Relaxed structures: HfZrO4

The amount of N in HfZrO4 was varied, by putting it in place of one O atom (site 2 of 4) in cells of 24 and 12 atoms. In each cell the atoms and the lattice relaxed.

N substituting for O (site 2 of 4) in HfZrO4 (P21), 6.25% N, spin-polarized, relaxed in PBEsol (VASP):
24
Lattice="4.2473 -0.007 5.175 -5.1464 5.213 0.0188 -5.1098 -5.1766 0.0031" pbc="T T T"
Hf -6.629 -2.333 0.235
Hf -6.584 2.845 0.239
N -4.849 -3.411 0.409
O -4.832 1.796 0.432
O -3.035 -1.246 1.185
O -3.069 3.977 1.223
O -7.633 1.305 1.399
O -2.543 1.267 1.385
O -0.744 -1.791 2.139
O -5.906 -1.765 2.182
Zr -4.128 -2.802 2.386
Zr -4.117 2.403 2.394
Zr -7.02 -0.165 2.833
Zr -1.906 -0.222 2.799
O -5.218 0.797 3.021
O -0.144 0.794 3.036
O -3.464 -1.309 3.804
O 1.665 -1.334 3.814
O -2.99 -3.825 3.996
O -2.952 1.372 4
O -1.158 -0.845 4.752
O -1.179 4.419 4.787
Hf -4.505 0.238 4.97
Hf 0.577 0.225 4.967

N substituting for O (site 2 of 4) in HfZrO4 (P21), 12.5% N, spin-polarized, relaxed in PBEsol (VASP):
12
Lattice="5.1586 -0.0369 -0.0201 -0.0371 5.1998 0.0167 -0.8955 0.0233 5.1881" pbc="T T T"
Hf 3.634 2.814 0.225
N 0.27 1.774 0.399
O 2.056 3.941 1.207
O 2.625 1.251 1.371
O 4.349 3.386 2.164
Zr 0.975 2.384 2.389
Zr 3.207 4.973 2.812
O -0.121 0.781 3.005
O 1.643 3.875 3.819
O 2.143 1.358 3.986
O 3.959 4.365 4.772
Hf 0.616 0.216 4.959
